Relaxed structures from a DFT study of La on Si's site in Si3N4 (P63/m)

They can include metastable forms and reference structures, such as a clean host or a free molecule. Learned potentials proposed many of the starting structures, and made any amorphous part.

A periodic cell (LaN96Si71, charge -3), relaxed in r2SCAN:
168
Lattice="0 13.1731 0 11.4083 6.5866 0 -3.8028 6.5866 -11.6244" pbc="T T T"
La 7.493 13.612 -11.312
N -2.162 8.612 -10.869
N 1.073 10.993 -10.899
N 3.879 10.994 -10.877
Si -2.259 11.597 -10.907
Si 2.489 12.016 -10.897
N -2.268 13.392 -10.907
N 4.927 13.44 -10.942
N 1.317 15.105 -10.892
Si -0.234 15.85 -10.896
N -2.818 17.601 -10.881
N 0.006 17.562 -10.892
N 4.781 17.605 -10.901
N 7.626 17.653 -10.916
Si 1.596 18.252 -10.889
Si 6.277 18.539 -10.901
Si -1.358 18.606 -10.883
N 1.418 19.974 -10.89
N 5.211 21.723 -10.895
Si 3.654 22.461 -10.89
Si 5.525 11.736 -10.804
N -1.335 11.208 -9.451
Si -2.398 14.295 -9.461
Si 4.011 17.08 -9.459
N 2.844 21.911 -9.451
N -1.392 6.377 -9.419
Si -1.497 8.154 -9.442
N 0.106 8.798 -9.364
Si 0.238 10.515 -9.446
N 2.373 12.956 -9.432
Si 5.112 14.322 -9.42
Si 2.181 14.677 -9.444
N 6.569 15.095 -9.36
N -1.035 15.38 -9.435
N 3.74 15.382 -9.425
N 2.415 17.79 -9.439
N 6.153 19.538 -9.438
Si 1.436 20.918 -9.431
Si 6.018 21.248 -9.435
N 7.623 21.909 -9.439
Si 7.784 23.627 -9.405
N 6.151 10.981 -9.295
Si 7.388 15.761 -8.089
Si -1.386 5.427 -7.977
N -2.375 8.564 -7.988
Si 3.601 9.227 -7.982
N 1.017 11.006 -7.973
Si -2.226 11.604 -8.028
Si 2.417 12.012 -7.977
N -2.389 13.348 -8.004
N 5.074 13.298 -7.959
N 1.354 15.128 -7.985
Si -0.218 15.85 -7.99
N 7.595 17.509 -7.994
N 0.001 17.563 -7.978
N 4.809 17.571 -7.995
Si 1.595 18.232 -7.985
Si 6.234 18.567 -8.017
N 1.437 19.955 -7.98
N 5.169 21.683 -7.971
N 8.618 24.163 -7.971
N 3.759 10.934 -7.943
Si 5.347 11.592 -7.931
N -1.383 11.189 -6.551
Si 5.193 14.3 -6.553
N -1.029 15.341 -6.553
Si 8.982 20.895 -6.562
N -1.409 6.373 -6.524
Si 1.378 7.73 -6.529
Si -1.591 8.104 -6.539
N 2.782 8.738 -6.53
N 0.007 8.773 -6.508
Si 0.201 10.493 -6.54
Si 7.799 10.487 -6.523
N 6.216 11.188 -6.482
N 2.371 12.962 -6.524
Si 2.214 14.686 -6.539
N 6.609 15.298 -6.539
N 3.807 15.352 -6.538
Si 4.017 17.064 -6.548
N 2.428 17.773 -6.533
N 6.204 19.525 -6.546
Si 6.012 21.245 -6.538
N 7.599 21.94 -6.542
N -0.004 4.379 -5.103
Si 1.588 5.051 -5.08
Si -1.384 5.421 -5.077
N 1.407 6.779 -5.077
N 5.166 8.539 -5.089
Si 3.586 9.254 -5.088
N 1.008 10.993 -5.081
N 3.788 10.972 -5.068
N 8.615 10.994 -5.077
Si 5.379 11.654 -5.053
Si 2.405 12.017 -5.079
N 5.196 13.372 -5.068
N 1.38 15.146 -5.095
N 8.988 15.137 -5.079
Si -0.213 15.832 -5.1
Si 7.395 15.824 -5.104
N 7.602 17.546 -5.082
N 4.82 17.569 -5.094
Si 9.188 18.235 -5.109
Si 6.225 18.585 -5.096
N 9.002 19.957 -5.111
N 6.182 6.372 -3.652
N -1.007 15.323 -3.679
N 10.028 17.797 -3.656
N 2.43 4.616 -3.635
Si 1.374 7.731 -3.624
Si 6.006 8.095 -3.637
N -0.001 8.778 -3.623
N 2.763 8.772 -3.642
N 7.595 8.779 -3.648
Si 0.196 10.498 -3.63
Si 7.807 10.494 -3.622
N 6.215 11.19 -3.613
N 2.375 12.972 -3.631
N 10 12.962 -3.633
Si 5.18 14.332 -3.63
Si 2.196 14.706 -3.621
Si 9.818 14.682 -3.631
N 6.595 15.332 -3.632
N 3.798 15.367 -3.641
Si 4.011 17.084 -3.637
Si 8.988 20.908 -3.647
Si -0.259 2.674 -2.152
N -0.005 4.394 -2.227
Si 1.587 5.046 -2.164
Si 6.231 5.43 -2.193
N 1.424 6.786 -2.178
N 5.122 8.527 -2.203
Si 3.569 9.277 -2.193
N 1.019 10.998 -2.178
N 3.8 10.99 -2.187
N 8.594 11.026 -2.187
Si 5.393 11.663 -2.166
Si 2.421 12.029 -2.176
Si 10.024 12.009 -2.167
N 5.228 13.385 -2.175
N 8.994 15.146 -2.184
N 1.383 15.17 -2.171
Si 7.407 15.831 -2.18
N 7.59 17.538 -2.183
N 4.833 17.593 -2.204
Si 9.171 18.226 -2.197
N 8.871 19.919 -2.236
N 10.165 8.748 -0.944
Si 8.817 7.79 -0.802
N 7.462 8.831 -0.775
N 3.903 15.399 -0.789
N 10.049 17.805 -0.77
Si 4.047 3.942 -0.731
N 2.468 4.623 -0.741
N 6.164 6.373 -0.74
Si 1.402 7.723 -0.715
Si 5.935 8.091 -0.734
N 0.005 8.754 -0.729
N 2.763 8.808 -0.74
Si 0.195 10.46 -0.737
Si 7.807 10.511 -0.723
N 6.214 11.229 -0.719
N 2.397 12.981 -0.728
N 9.952 12.961 -0.737
Si 5.237 14.34 -0.721
Si 9.816 14.661 -0.723
Si 2.299 14.787 -0.706
N 6.646 15.335 -0.71

A periodic cell (LaN48Si35, charge +2, net moment 3 μB), relaxed in HSE06:
84
Lattice="3.8028 -6.5866 5.8122 -7.6055 0 5.8122 -3.8028 -6.5866 -5.8122" pbc="T T T"
La -3.832 -6.189 -5.187
N -2.799 -8.74 -2.187
N -6.247 -6.38 -2.176
N -2.372 -4.553 -2.199
N -1.1 -11.173 -0.807
Si -3.609 -9.252 -0.738
N -5.171 -8.514 -0.738
N -9.024 -6.738 -0.704
N -1.48 -6.743 -0.738
Si -6.168 -5.411 -0.725
Si -1.589 -5.015 -0.731
N -4.751 -4.439 -0.72
N -1.353 -1.878 -0.725
N -7.563 -8.784 0.75
N -2.808 -8.757 0.723
N 0.036 -8.507 0.691
Si -5.987 -8.079 0.725
Si -8.876 -7.729 0.731
Si -1.529 -7.644 0.715
N -6.197 -6.361 0.726
N -2.392 -4.539 0.728
Si -4.005 -3.924 0.732
N -3.854 -2.207 0.691
Si -2.304 -1.561 0.71
N -1.344 -1.877 2.138
Si -2.624 -12.025 2.193
Si -5.467 -11.627 2.19
N -3.891 -10.925 2.163
Si -3.621 -9.227 2.184
N -5.194 -8.523 2.19
N -9.043 -6.753 2.174
N -1.463 -6.748 2.167
Si -6.175 -5.425 2.187
Si 1.389 -5.404 2.178
Si -9.08 -4.961 2.168
Si -1.593 -5.019 2.183
N -4.784 -4.411 2.182
N 0.005 -4.368 2.164
N -7.499 -4.343 2.231
Si 0.227 -2.673 2.174
Si -7.337 -2.639 2.187
N -1.085 -11.256 2.35
N -0.015 -8.802 3.493
Si -0.183 -10.521 3.623
N -2.764 -8.742 3.603
Si -6.023 -8.095 3.648
Si 1.578 -8.095 3.592
Si -9.01 -7.716 3.64
Si -1.381 -7.716 3.604
N -6.205 -6.373 3.637
N 1.263 -6.408 3.579
N -2.433 -4.572 3.627
Si -4.015 -3.881 3.633
N -3.799 -2.165 3.619
N -6.57 -2.121 3.65
Si -2.208 -1.512 3.629
Si -5.168 -1.109 3.639
N -6.227 -11.171 3.67
Si -7.853 -10.523 3.719
N -7.63 -8.769 3.762
N -3.694 -10.926 5.035
Si 1.248 -5.41 5.012
Si -5.279 -11.53 5.098
Si -3.534 -9.222 5.068
N -5.127 -8.536 5.064
N -1.407 -6.779 5.063
Si -6.211 -5.402 5.066
Si -1.643 -5.057 5.082
N -7.597 -4.369 5.101
N -4.835 -4.358 5.08
N -0.079 -4.357 5.078
Si -7.374 -2.673 5.073
N -6.034 -11.101 6.546
N -2.778 -8.715 6.536
Si -5.849 -8.051 6.527
Si -1.393 -7.7 6.531
N 1.279 -6.389 6.522
N -6.138 -6.35 6.523
N -2.474 -4.64 6.535
N -6.577 -2.094 6.531
Si -4.027 -3.911 6.551
N -5.123 -8.522 7.999
N -1.389 -6.757 7.993
N -4.823 -4.377 8.004

A periodic cell (LaN48Si35, charge +1, net moment 2 μB), relaxed in HSE06:
84
Lattice="3.8028 -6.5866 5.8122 -7.6055 0 5.8122 -3.8028 -6.5866 -5.8122" pbc="T T T"
La -3.859 -6.097 -5.114
N -2.804 -8.73 -2.188
N -2.361 -4.543 -2.205
N -6.342 -6.409 -2.143
N -1.1 -11.171 -0.84
Si -3.615 -9.25 -0.739
N -5.183 -8.524 -0.736
N -9.038 -6.738 -0.7
N -1.467 -6.742 -0.74
Si -6.169 -5.429 -0.734
Si -1.589 -5.008 -0.741
N -4.747 -4.457 -0.734
N -1.359 -1.876 -0.72
N -7.572 -8.784 0.748
N -2.823 -8.741 0.718
N 0.034 -8.509 0.697
Si -5.99 -8.084 0.729
Si -8.889 -7.725 0.731
Si -1.533 -7.645 0.714
N -6.199 -6.368 0.733
N -2.39 -4.544 0.723
Si -4.005 -3.928 0.71
N -3.852 -2.207 0.693
Si -2.305 -1.541 0.716
Si -2.534 -11.993 2.237
Si -5.441 -11.631 2.188
N -3.87 -10.939 2.168
Si -3.609 -9.247 2.184
N -5.19 -8.534 2.19
N -1.456 -6.751 2.167
N -9.036 -6.749 2.175
Si -6.168 -5.429 2.185
Si 1.387 -5.407 2.185
Si -9.068 -4.951 2.171
Si -1.592 -5.022 2.178
N -4.775 -4.425 2.171
N 0.004 -4.363 2.165
N -7.485 -4.343 2.24
Si 0.213 -2.663 2.178
Si -7.334 -2.637 2.192
N -1.359 -1.876 2.151
N -1.066 -11.205 2.283
N -0.013 -8.81 3.511
Si -0.216 -10.56 3.554
N -2.77 -8.728 3.606
Si -6.019 -8.101 3.646
Si 1.565 -8.102 3.601
Si -9.007 -7.716 3.638
Si -1.369 -7.727 3.606
N -6.201 -6.376 3.638
N 1.254 -6.411 3.582
N -2.434 -4.584 3.625
Si -4.016 -3.894 3.625
N -3.814 -2.186 3.62
Si -2.236 -1.501 3.638
Si -5.165 -1.107 3.642
N -6.215 -11.167 3.661
Si -7.847 -10.533 3.705
N -6.572 -2.119 3.657
N -7.627 -8.772 3.755
N -3.686 -10.928 5.038
Si 1.257 -5.409 5.02
Si -5.271 -11.533 5.092
Si -3.532 -9.228 5.067
N -5.125 -8.534 5.066
N -1.409 -6.781 5.064
Si -6.215 -5.406 5.069
Si -1.637 -5.059 5.081
N -7.592 -4.363 5.105
N -4.83 -4.375 5.076
N -0.077 -4.355 5.072
Si -7.383 -2.659 5.08
N -5.996 -11.076 6.542
N -2.779 -8.717 6.537
Si -5.848 -8.059 6.532
Si -1.391 -7.702 6.532
N -6.15 -6.356 6.528
N 1.276 -6.381 6.532
N -2.464 -4.634 6.534
Si -4.021 -3.914 6.543
N -6.588 -2.086 6.54
N -5.121 -8.521 8.006
N -1.416 -6.767 7.992
N -4.821 -4.385 7.99

A periodic cell (LaN48Si35, net moment 1 μB), relaxed in HSE06:
84
Lattice="3.8028 -6.5866 5.8122 -7.6055 0 5.8122 -3.8028 -6.5866 -5.8122" pbc="T T T"
La -3.847 -6.09 -5.115
N -2.805 -8.724 -2.185
N -2.357 -4.554 -2.203
N -6.354 -6.406 -2.137
N -1.096 -11.191 -0.852
Si -3.605 -9.234 -0.725
N -5.184 -8.517 -0.736
N -1.445 -6.755 -0.733
N -9.034 -6.745 -0.71
Si -6.17 -5.418 -0.733
Si -1.581 -5.032 -0.738
N -4.74 -4.462 -0.731
N -1.361 -1.868 -0.72
N -7.572 -8.777 0.733
N -2.82 -8.717 0.72
N 0.012 -8.669 0.723
Si -5.992 -8.076 0.73
Si -8.893 -7.722 0.731
Si -1.409 -7.714 0.719
N -6.203 -6.358 0.736
N -2.382 -4.546 0.723
Si -3.996 -3.931 0.709
N -3.853 -2.207 0.701
Si -2.306 -1.536 0.715
Si -2.539 -11.99 2.24
Si -5.439 -11.623 2.188
N -3.869 -10.929 2.168
Si -3.603 -9.227 2.174
N -5.193 -8.528 2.189
N -9.027 -6.755 2.18
N -1.446 -6.76 2.168
Si -6.168 -5.419 2.19
Si 1.398 -5.406 2.168
Si -9.06 -4.963 2.174
Si -1.582 -5.043 2.175
N -4.768 -4.425 2.169
N 0.007 -4.359 2.169
N -7.484 -4.331 2.242
Si 0.214 -2.661 2.182
Si -7.369 -2.617 2.183
N -1.357 -1.866 2.151
N -1.062 -11.228 2.298
N -0.021 -8.814 3.549
Si -0.208 -10.559 3.554
N -2.785 -8.716 3.612
Si -6.027 -8.098 3.65
Si 1.554 -8.103 3.595
Si -8.997 -7.718 3.646
Si -1.372 -7.726 3.604
N -6.194 -6.367 3.639
N 1.248 -6.41 3.573
N -2.427 -4.582 3.621
Si -4.008 -3.892 3.621
N -3.814 -2.184 3.608
N -6.586 -2.107 3.648
Si -2.237 -1.496 3.639
Si -5.169 -1.109 3.635
N -6.213 -11.171 3.664
Si -7.843 -10.522 3.708
N -7.627 -8.772 3.721
N -3.685 -10.914 5.034
Si 1.254 -5.408 5.009
Si -5.263 -11.541 5.092
Si -3.566 -9.205 5.072
N -5.159 -8.53 5.079
N -1.41 -6.776 5.066
Si -6.205 -5.402 5.082
Si -1.632 -5.054 5.08
N -7.591 -4.358 5.1
N -4.825 -4.356 5.068
N -0.073 -4.346 5.074
Si -7.389 -2.656 5.076
N -5.974 -11.121 6.543
N -2.789 -8.707 6.536
Si -5.989 -8.07 6.532
Si -1.396 -7.702 6.53
N 1.272 -6.376 6.531
N -6.112 -6.325 6.525
N -2.462 -4.629 6.533
Si -4.021 -3.908 6.543
N -6.591 -2.083 6.538
N -5.154 -8.516 7.993
N -1.416 -6.762 7.988
N -4.816 -4.369 7.993

A periodic cell (LaN48Si35, charge -1), relaxed in HSE06:
84
Lattice="3.8028 -6.5866 5.8122 -7.6055 0 5.8122 -3.8028 -6.5866 -5.8122" pbc="T T T"
N -2.801 -8.727 -2.185
N -2.356 -4.545 -2.203
N -6.359 -6.406 -2.135
N -1.092 -11.199 -0.867
Si -3.594 -9.225 -0.718
N -5.182 -8.514 -0.738
N -1.462 -6.752 -0.737
N -9.036 -6.741 -0.712
Si -6.171 -5.418 -0.729
Si -1.583 -5.043 -0.738
N -4.736 -4.473 -0.722
N -1.353 -1.859 -0.717
La -0.044 -12.664 0.697
N -7.574 -8.776 0.709
N -2.817 -8.71 0.719
N 0.006 -8.663 0.732
Si -5.991 -8.078 0.731
Si -1.332 -7.757 0.721
Si -8.893 -7.718 0.732
N -6.208 -6.36 0.738
N -2.378 -4.534 0.724
Si -3.992 -3.929 0.712
N -3.851 -2.203 0.727
Si -2.302 -1.534 0.714
Si -2.537 -11.986 2.243
Si -5.437 -11.617 2.188
N -3.866 -10.925 2.169
Si -3.594 -9.215 2.166
N -5.189 -8.526 2.186
N -1.469 -6.756 2.174
N -9.035 -6.749 2.177
Si -6.169 -5.421 2.195
Si 1.396 -5.421 2.155
Si -1.585 -5.054 2.175
Si -9.06 -4.958 2.176
N -4.765 -4.429 2.172
N 0.006 -4.361 2.169
N -7.481 -4.329 2.241
Si 0.218 -2.665 2.185
N -1.352 -1.861 2.153
N -1.058 -11.235 2.314
Si -0.206 -10.544 3.565
N -7.629 -8.774 3.624
N -0.022 -8.815 3.65
N -2.779 -8.719 3.612
Si 1.547 -8.112 3.587
Si -1.364 -7.724 3.6
N -6.195 -6.371 3.638
N 1.243 -6.414 3.57
N -2.424 -4.567 3.624
Si -4.008 -3.89 3.622
N -3.814 -2.181 3.607
N -6.582 -2.109 3.649
Si -2.236 -1.497 3.639
Si -5.17 -1.107 3.635
N -6.214 -11.168 3.661
Si -7.847 -10.507 3.696
Si -6.032 -8.109 3.654
Si -8.989 -7.715 3.651
N -3.682 -10.913 5.033
Si 1.255 -5.409 4.999
Si -5.262 -11.534 5.089
Si -3.575 -9.195 5.068
N -5.16 -8.536 5.077
N -1.416 -6.77 5.071
Si -6.207 -5.415 5.089
Si -1.629 -5.049 5.08
N -7.591 -4.358 5.098
N -4.827 -4.357 5.065
N -0.07 -4.342 5.074
Si -7.389 -2.657 5.077
N -5.968 -11.123 6.541
N -2.786 -8.711 6.535
Si -6.078 -8.118 6.531
Si -1.398 -7.702 6.529
N 1.274 -6.371 6.531
N -6.102 -6.331 6.52
N -2.46 -4.62 6.533
Si -4.026 -3.907 6.54
N -6.589 -2.083 6.539
Si -3.577 -9.196 7.994
N -5.153 -8.52 7.994
N -1.419 -6.758 7.989
N -4.819 -4.377 7.986

A periodic cell (LaN48Si35, charge -2, net moment 1 μB), relaxed in HSE06:
84
Lattice="3.8028 -6.5866 5.8122 -7.6055 0 5.8122 -3.8028 -6.5866 -5.8122" pbc="T T T"
N -2.814 -8.727 -2.177
N -2.353 -4.543 -2.174
N -6.332 -6.421 -2.141
N -1.151 -11.117 -0.898
Si -3.599 -9.242 -0.712
N -5.192 -8.533 -0.724
N -1.467 -6.763 -0.721
N -9.013 -6.743 -0.717
Si -6.187 -5.425 -0.734
Si -1.586 -5.054 -0.723
N -4.751 -4.473 -0.721
N -1.361 -1.89 -0.708
La 0.008 -12.683 0.531
N -7.591 -8.768 0.721
N -2.823 -8.718 0.724
N 0.006 -8.661 0.74
Si -6.003 -8.084 0.739
Si -1.337 -7.768 0.731
Si -8.926 -7.699 0.74
N -6.204 -6.363 0.742
N -2.389 -4.557 0.734
Si -3.996 -3.932 0.71
N -3.849 -2.208 0.728
Si -2.29 -1.537 0.737
Si -2.485 -12.001 2.229
Si -5.427 -11.616 2.185
N -3.845 -10.95 2.165
Si -3.592 -9.24 2.17
N -5.186 -8.536 2.189
N -9.018 -6.752 2.205
N -1.474 -6.766 2.185
Si -6.169 -5.427 2.202
Si 1.398 -5.427 2.165
Si -1.588 -5.06 2.186
Si -9.064 -4.97 2.204
N -4.767 -4.432 2.171
N 0.004 -4.375 2.186
Si 0.199 -2.667 2.193
Si -7.382 -2.623 2.195
N -1.409 -1.972 2.181
N -1.04 -11.208 2.289
N -7.475 -4.339 2.278
N -6.214 -11.131 3.631
Si -0.208 -10.556 3.556
N -7.63 -8.764 3.625
N -2.785 -8.732 3.62
Si 1.547 -8.124 3.602
Si -1.369 -7.739 3.607
N -6.178 -6.379 3.646
N 1.26 -6.423 3.582
N -2.441 -4.592 3.632
Si -4.015 -3.895 3.623
N -3.828 -2.188 3.618
Si -2.243 -1.519 3.647
Si -5.173 -1.106 3.644
Si -7.855 -10.494 3.681
N -0.024 -8.821 3.657
Si -6.031 -8.117 3.657
Si -8.997 -7.718 3.66
N -6.589 -2.111 3.662
N -3.707 -10.932 5.028
Si 1.257 -5.408 5.011
Si -5.319 -11.534 5.095
Si -3.582 -9.221 5.075
N -5.159 -8.538 5.083
N -1.427 -6.785 5.077
Si -6.203 -5.426 5.098
Si -1.642 -5.064 5.084
N -7.59 -4.377 5.114
N -4.831 -4.36 5.067
N -0.088 -4.358 5.08
Si -7.392 -2.676 5.091
N -2.788 -8.731 6.543
Si -6.075 -8.131 6.541
Si -1.4 -7.716 6.535
N 1.278 -6.385 6.531
N -6.095 -6.341 6.53
N -2.466 -4.624 6.532
Si -4.03 -3.898 6.539
N -5.93 -11.087 6.584
N -6.598 -2.111 6.551
N -5.15 -8.52 8.006
N -1.436 -6.766 7.989
N -4.824 -4.377 7.975

A periodic cell (LaN48Si35, charge -3), relaxed in HSE06:
84
Lattice="3.8028 -6.5866 5.8122 -7.6055 0 5.8122 -3.8028 -6.5866 -5.8122" pbc="T T T"
N -2.811 -8.709 -2.171
N -2.361 -4.565 -2.179
N -6.32 -6.43 -2.142
N -1.248 -11.002 -0.939
N -1.359 -1.928 -0.758
Si -3.604 -9.23 -0.71
N -5.193 -8.511 -0.675
N -9.027 -6.75 -0.713
N -1.455 -6.765 -0.725
Si -6.168 -5.419 -0.739
Si -1.589 -5.057 -0.725
N -4.746 -4.442 -0.717
La -0.111 -12.742 0.31
N -7.597 -8.76 0.731
N -2.816 -8.719 0.731
N 0.02 -8.65 0.721
Si -1.331 -7.767 0.731
N -6.199 -6.347 0.746
N -2.393 -4.59 0.732
Si -3.961 -3.87 0.707
N -3.73 -2.161 0.749
Si -6.01 -8.067 0.763
Si -8.957 -7.713 0.75
Si -2.086 -1.424 0.817
Si -2.491 -12.004 2.208
Si -5.433 -11.624 2.2
N -3.859 -10.937 2.193
Si -3.59 -9.236 2.176
N -5.182 -8.525 2.2
N -8.996 -6.765 2.206
N -1.463 -6.771 2.186
Si -6.174 -5.401 2.194
Si 1.409 -5.434 2.169
Si -1.589 -5.059 2.189
Si -9.1 -4.996 2.184
N -4.779 -4.392 2.156
N 0.017 -4.399 2.184
Si 0.179 -2.684 2.223
Si -7.372 -2.626 2.184
N -1.029 -11.245 2.275
N -7.502 -4.34 2.266
N -1.464 -2.172 2.322
Si -0.208 -10.569 3.54
N -0.023 -8.831 3.629
N -7.606 -8.748 3.616
N -2.776 -8.733 3.619
Si 1.554 -8.14 3.597
Si -1.358 -7.741 3.608
N -6.156 -6.361 3.641
N 1.277 -6.428 3.581
N -2.481 -4.65 3.637
Si -4.023 -3.896 3.62
Si -5.177 -1.117 3.649
N -6.238 -11.158 3.656
Si -7.87 -10.465 3.676
Si -6.012 -8.099 3.663
Si -8.988 -7.719 3.659
N -3.84 -2.193 3.663
N -6.584 -2.126 3.657
Si -2.251 -1.546 3.692
N -3.7 -10.929 5.037
Si 1.211 -5.381 5.004
N -0.136 -4.326 5.044
Si -5.307 -11.538 5.114
Si -3.552 -9.216 5.084
N -5.136 -8.534 5.083
N -1.422 -6.792 5.076
Si -6.199 -5.42 5.099
Si -1.661 -5.076 5.086
N -7.59 -4.388 5.11
N -4.835 -4.353 5.071
Si -7.408 -2.683 5.081
N -2.732 -8.737 6.544
Si -6.061 -8.125 6.535
Si -1.308 -7.721 6.541
N -6.079 -6.339 6.525
N 1.134 -6.307 6.5
N -2.474 -4.633 6.544
Si -4.029 -3.891 6.537
N -5.968 -11.127 6.571
N -6.62 -2.122 6.56
N -5.138 -8.514 7.983
N -1.433 -6.769 8.003
N -4.822 -4.369 7.968

A periodic cell (LaN48Si35, charge +3), relaxed in HSE06:
84
Lattice="3.8028 -6.5866 5.8122 -7.6055 0 5.8122 -3.8028 -6.5866 -5.8122" pbc="T T T"
N -2.842 -8.755 -2.175
Si -1.434 -7.767 -2.164
N -6.28 -6.445 -2.187
N -2.396 -4.548 -2.175
N -1.106 -11.088 -0.876
Si -3.717 -9.277 -0.779
N -5.281 -8.609 -0.758
Si -6.209 -5.495 -0.755
Si -1.549 -5.019 -0.783
N -1.527 -6.763 -0.747
N -9.078 -6.71 -0.678
N -4.807 -4.472 -0.711
N -1.412 -2.049 -0.723
La -0.663 -9.512 0.709
N -7.672 -8.789 0.748
N -3.028 -8.523 0.705
Si -6.082 -8.145 0.702
Si -9.027 -7.727 0.729
Si -2.354 -6.926 0.729
N -6.181 -6.421 0.715
N -2.522 -4.958 0.746
Si -4.063 -3.967 0.734
N -3.79 -2.27 0.695
Si -2.222 -1.536 0.728
N -3.819 -10.97 2.121
Si -2.448 -12.058 2.18
Si -5.407 -11.646 2.162
Si -3.698 -9.268 2.187
N -5.273 -8.592 2.168
N -9.05 -6.804 2.198
N -1.507 -6.76 2.194
Si -6.202 -5.51 2.175
Si 1.392 -5.462 2.191
Si -9.153 -5.096 2.244
N -7.55 -4.457 2.235
N -4.842 -4.435 2.192
N 0.021 -4.407 2.164
Si -7.186 -2.808 2.206
Si 0.194 -2.675 2.171
N -1.427 -2.065 2.169
N -1.087 -11.091 2.284
Si -1.554 -5.02 2.282
N -2.726 -8.802 3.538
N -0.022 -8.834 3.478
N -6.2 -11.152 3.628
Si -7.842 -10.582 3.617
Si -0.25 -10.581 3.619
Si -6.047 -8.125 3.615
Si -1.378 -7.752 3.605
N 1.355 -6.474 3.586
N -6.251 -6.416 3.639
Si -4.046 -3.904 3.643
N -3.874 -2.196 3.628
Si -2.281 -1.562 3.605
Si 1.546 -8.172 3.667
N -2.448 -4.583 3.663
N -6.584 -2.15 3.656
Si -5.197 -1.092 3.661
N -7.64 -8.815 3.832
N -4.95 -8.446 4.912
N -3.729 -10.982 5.04
Si -3.445 -9.309 5.006
Si -5.337 -11.556 5.069
N -1.403 -6.822 5.067
Si 1.356 -5.484 5.057
Si -6.22 -5.448 5.064
Si -1.617 -5.085 5.108
N -7.587 -4.396 5.128
N -4.841 -4.435 5.076
N -0.025 -4.406 5.089
Si -7.395 -2.667 5.097
Si -5.418 -7.955 6.425
N -2.761 -8.771 6.527
Si -1.332 -7.745 6.54
N -6.148 -6.454 6.528
N 1.341 -6.427 6.524
N -2.461 -4.63 6.534
Si -4.037 -3.923 6.521
N -6.621 -2.156 6.543
N -5.986 -10.873 6.631
N -6.044 -9.495 7.063
N -5.076 -8.718 7.999
N -1.422 -6.789 7.987
N -4.822 -4.45 7.954

A periodic cell (LaN48Si35, charge +3, net moment 2 μB), relaxed in HSE06:
84
Lattice="3.8028 -6.5866 5.8122 -7.6055 0 5.8122 -3.8028 -6.5866 -5.8122" pbc="T T T"
La -3.824 -6.201 -5.016
N -2.798 -8.748 -2.173
N -2.36 -4.539 -2.223
N -6.323 -6.413 -2.146
N -1.11 -11.228 -0.899
N -4.747 -4.439 -0.757
Si -3.628 -9.224 -0.728
N -5.186 -8.511 -0.731
N -9.05 -6.757 -0.712
N -1.478 -6.742 -0.734
Si -6.114 -5.457 -0.743
Si -1.592 -5.006 -0.747
N -1.342 -1.868 -0.704
N -7.569 -8.783 0.748
N -2.812 -8.758 0.728
N 0.032 -8.505 0.741
Si -5.997 -8.079 0.728
Si -8.885 -7.736 0.731
Si -1.533 -7.635 0.723
N -6.211 -6.357 0.723
N -2.388 -4.537 0.716
Si -4.003 -3.93 0.703
N -3.851 -2.212 0.684
Si -2.304 -1.567 0.725
Si -5.473 -11.661 2.185
N -1.061 -11.18 2.242
Si -3.615 -9.209 2.196
N -5.196 -8.523 2.193
N -9.045 -6.752 2.172
N -1.45 -6.742 2.173
Si -6.161 -5.423 2.182
Si 1.387 -5.393 2.178
Si -9.063 -4.956 2.159
Si -1.599 -5.016 2.176
N -4.77 -4.427 2.163
N 0.002 -4.37 2.19
N -7.484 -4.341 2.179
Si 0.22 -2.676 2.188
Si -7.332 -2.635 2.187
N -1.346 -1.872 2.156
Si -2.519 -11.997 2.257
N -3.879 -10.935 2.296
Si -0.203 -10.536 3.531
N 0.005 -8.786 3.501
N -6.252 -11.187 3.646
Si -7.834 -10.482 3.63
N -2.763 -8.714 3.61
Si -6.028 -8.08 3.646
Si 1.598 -8.107 3.614
Si -9.022 -7.706 3.645
Si -1.358 -7.713 3.605
N -6.216 -6.367 3.633
N 1.343 -6.38 3.619
N -2.428 -4.574 3.627
Si -4.017 -3.897 3.618
N -3.811 -2.19 3.614
Si -2.236 -1.517 3.639
Si -5.168 -1.131 3.632
N -6.57 -2.137 3.651
N -7.637 -8.763 3.768
N -3.712 -10.929 4.95
Si -5.334 -11.585 5.063
Si -3.549 -9.159 5.058
N -5.144 -8.525 5.069
N -1.376 -6.77 5.064
Si -6.218 -5.402 5.068
Si 1.172 -5.447 5.07
Si -1.653 -5.055 5.083
N -7.596 -4.366 5.096
N -4.83 -4.378 5.07
N -0.087 -4.338 5.141
Si -7.372 -2.67 5.082
N -5.995 -11.093 6.516
N -2.778 -8.727 6.522
Si -5.851 -8.044 6.545
Si -1.382 -7.709 6.524
N -6.15 -6.348 6.534
N -2.464 -4.634 6.54
Si -4.023 -3.907 6.524
N -6.579 -2.101 6.548
N 1.279 -6.382 6.561
N -5.111 -8.513 8.008
N -1.415 -6.778 7.986
N -4.831 -4.365 7.975
